Crystal record: Rb4GaNbF12 (P-3m1)

This crystal was derived from Rb4GaVF12 (P-3m1; itself made from Rb2GeF6 by substitution) by replacing V by Nb.

We optimised the atoms and lattice with plane-wave PBEsol in our DFT code, keeping the symmetry. We then ran the hybrid HSE06 (VASP) on the result. For comparison we relaxed it with the machine-learned potential PET-MAD-S 1.6.

Computing times, on virtual CPUs of a shared Intel Xeon (Granite Rapids) server
Method | k-points | One run
PBEsol (our DFT code) | 4×4×2 | 52 s on 1 CPU
r2SCAN (our DFT code) | 4×4×2 | 98 s on 2 CPUs
HSE06 (VASP) | 2×2×1 | not given
PET-MAD-S 1.6 | n/a | under 1 s on 1 CPU
One run is the wall time to compute the 18-atom cell from scratch, at fixed geometry with those k-points, plus any analysis of its bands, orbitals and charges, which differs between methods.

The crystal is trigonal (P-3m1). Its primitive cell in extended XYZ format, in Å:
18
Lattice="0 5.1535 2.9754 0 -5.1535 2.9754 10.3467 0 0" pbc="T T T"
F 4.09 3.587 2.975
F 4.09 0.783 4.594
F 4.09 0.783 1.356
F 1.087 -3.58 2.975
F 1.087 -0.787 1.363
F 1.087 -0.787 4.588
F 9.26 3.58 2.975
F 9.26 0.787 4.588
F 9.26 0.787 1.363
F 6.257 -3.587 2.975
F 6.257 -0.783 1.356
F 6.257 -0.783 4.594
Nb 5.173 0 0
Ga 0 0 0
Rb 3.004 -1.718 2.975
Rb 1.044 1.718 2.975
Rb 9.303 -1.718 2.975
Rb 7.343 1.718 2.975

Property | Method and value
Band gap (eV) | PBEsol gives 3.41, HSE06 gives 5.28
Formation energy (eV/atom) | PBEsol gives −2.961, PET-MAD-S 1.6 gives −3.216
Volume per atom (Å³) | PBEsol gives 17.63, PET-MAD-S 1.6 gives 17.06
Mean static permittivity | PBEsol gives 7.1
Bulk modulus (GPa) | PBEsol gives 14, PET-MAD-S 1.6 gives 20
Mean electronic permittivity | PBEsol gives 2.16

In PBEsol the gap is direct; the valence edge is mainly F p; the conduction edge is mainly Nb d and F p.

At 0 K, PBEsol finds no imaginary vibration at the zone centre.